Relaxed structures: HfCoGe2

Biaxial strain was applied to HfCoGe2 in the (110) plane. Positive strain is tensile. Indices refer to the conventional cell of the ordered crystal (P4/nmm). The atoms and the rest of the lattice relaxed, so that the only stress is the imposed one.

HfCoGe2 (P4/nmm), +1.5% biaxial strain in the (110) plane, relaxed in r2SCAN:
{"group": "Cmme", "cell": {"a": 5.296, "b": 5.415, "c": 8.906}, "sites": [["Co", "4a", 0.25, 0, 0], ["Ge", "4b", 0.25, 0, 0.5], ["Ge", "4g", 0, 0.25, 0.1559], ["Hf", "4g", 0, 0.25, 0.7468]]}

HfCoGe2 (P4/nmm), +1.5% biaxial strain in the (110) plane, relaxed in PBEsol:
{"group": "Cmme", "cell": {"a": 5.288, "b": 5.408, "c": 8.76}, "sites": [["Co", "4a", 0.25, 0, 0], ["Ge", "4b", 0.25, 0, 0.5], ["Ge", "4g", 0, 0.25, 0.1601], ["Hf", "4g", 0, 0.25, 0.7498]]}

HfCoGe2 (P4/nmm), +1.5% biaxial strain in the (110) plane, relaxed in r2SCAN+rVV10:
{"group": "Cmme", "cell": {"a": 5.283, "b": 5.401, "c": 8.861}, "sites": [["Co", "4a", 0.25, 0, 0], ["Ge", "4b", 0.25, 0, 0.5], ["Ge", "4g", 0, 0.25, 0.1568], ["Hf", "4g", 0, 0.25, 0.7473]]}

HfCoGe2 (P4/nmm), +1.5% biaxial strain in the (110) plane, relaxed in HSE06:
{"group": "Cmme", "cell": {"a": 5.313, "b": 5.43, "c": 8.85}, "sites": [["Co", "4a", 0.25, 0, 0], ["Ge", "4b", 0.25, 0, 0.5], ["Ge", "4g", 0, 0.25, 0.1537], ["Hf", "4g", 0, 0.25, 0.7482]]}

HfCoGe2 (P4/nmm), +3% biaxial strain in the (110) plane, relaxed in r2SCAN:
{"group": "Cmme", "cell": {"a": 5.259, "b": 5.495, "c": 9.037}, "sites": [["Co", "4a", 0.25, 0, 0], ["Ge", "4b", 0.25, 0, 0.5], ["Ge", "4g", 0, 0.25, 0.1536], ["Hf", "4g", 0, 0.25, 0.7459]]}

HfCoGe2 (P4/nmm), +3% biaxial strain in the (110) plane, relaxed in PBEsol:
{"group": "Cmme", "cell": {"a": 5.251, "b": 5.488, "c": 8.889}, "sites": [["Co", "4a", 0.25, 0, 0], ["Ge", "4b", 0.25, 0, 0.5], ["Ge", "4g", 0, 0.25, 0.1575], ["Hf", "4g", 0, 0.25, 0.749]]}

HfCoGe2 (P4/nmm), +3% biaxial strain in the (110) plane, relaxed in r2SCAN+rVV10:
{"group": "Cmme", "cell": {"a": 5.246, "b": 5.481, "c": 8.992}, "sites": [["Co", "4a", 0.25, 0, 0], ["Ge", "4b", 0.25, 0, 0.5], ["Ge", "4g", 0, 0.25, 0.1544], ["Hf", "4g", 0, 0.25, 0.7464]]}

HfCoGe2 (P4/nmm), +3% biaxial strain in the (110) plane, relaxed in HSE06:
{"group": "Cmme", "cell": {"a": 5.278, "b": 5.51, "c": 8.981}, "sites": [["Co", "4a", 0.25, 0, 0], ["Ge", "4b", 0.25, 0, 0.5], ["Ge", "4g", 0, 0.25, 0.1514], ["Hf", "4g", 0, 0.25, 0.7474]]}

HfCoGe2 (P4/nmm), +4.5% biaxial strain in the (110) plane, relaxed in r2SCAN:
{"group": "Cmme", "cell": {"a": 5.224, "b": 5.575, "c": 9.169}, "sites": [["Co", "4a", 0.25, 0, 0], ["Ge", "4b", 0.25, 0, 0.5], ["Ge", "4g", 0, 0.25, 0.1513], ["Hf", "4g", 0, 0.25, 0.7448]]}

HfCoGe2 (P4/nmm), +4.5% biaxial strain in the (110) plane, relaxed in PBEsol:
{"group": "Cmme", "cell": {"a": 5.217, "b": 5.568, "c": 9.019}, "sites": [["Co", "4a", 0.25, 0, 0], ["Ge", "4b", 0.25, 0, 0.5], ["Ge", "4g", 0, 0.25, 0.1549], ["Hf", "4g", 0, 0.25, 0.7481]]}

HfCoGe2 (P4/nmm), +4.5% biaxial strain in the (110) plane, relaxed in r2SCAN+rVV10:
{"group": "Cmme", "cell": {"a": 5.212, "b": 5.561, "c": 9.123}, "sites": [["Co", "4a", 0.25, 0, 0], ["Ge", "4b", 0.25, 0, 0.5], ["Ge", "4g", 0, 0.25, 0.1521], ["Hf", "4g", 0, 0.25, 0.7454]]}

HfCoGe2 (P4/nmm), +4.5% biaxial strain in the (110) plane, relaxed in HSE06:
{"group": "Cmme", "cell": {"a": 5.245, "b": 5.59, "c": 9.112}, "sites": [["Co", "4a", 0.25, 0, 0], ["Ge", "4b", 0.25, 0, 0.5], ["Ge", "4g", 0, 0.25, 0.1491], ["Hf", "4g", 0, 0.25, 0.7466]]}

HfCoGe2 (P4/nmm), +4.5% biaxial strain in the (110) plane, other dimensions held, relaxed in r2SCAN:
{"group": "Cmme", "cell": {"a": 5.335, "b": 5.575, "c": 9.169}, "sites": [["Co", "4a", 0.25, 0, 0], ["Ge", "4b", 0.25, 0, 0.5], ["Ge", "4g", 0, 0.25, 0.1505], ["Hf", "4g", 0, 0.25, 0.7463]]}

HfCoGe2 (P4/nmm), +4.5% biaxial strain in the (110) plane, other dimensions held, relaxed in PBEsol:
{"group": "Cmme", "cell": {"a": 5.329, "b": 5.568, "c": 9.019}, "sites": [["Co", "4a", 0.25, 0, 0], ["Ge", "4b", 0.25, 0, 0.5], ["Ge", "4g", 0, 0.25, 0.1541], ["Hf", "4g", 0, 0.25, 0.7503]]}

HfCoGe2 (P4/nmm), +4.5% biaxial strain in the (110) plane, other dimensions held, relaxed in r2SCAN+rVV10:
{"group": "Cmme", "cell": {"a": 5.321, "b": 5.561, "c": 9.123}, "sites": [["Co", "4a", 0.25, 0, 0], ["Ge", "4b", 0.25, 0, 0.5], ["Ge", "4g", 0, 0.25, 0.1514], ["Hf", "4g", 0, 0.25, 0.7469]]}

HfCoGe2 (P4/nmm), +4.5% biaxial strain in the (110) plane, other dimensions held, relaxed in HSE06:
{"group": "Cmme", "cell": {"a": 5.349, "b": 5.59, "c": 9.112}, "sites": [["Co", "4a", 0.25, 0, 0], ["Ge", "4b", 0.25, 0, 0.5], ["Ge", "4g", 0, 0.25, 0.1485], ["Hf", "4g", 0, 0.25, 0.7478]]}
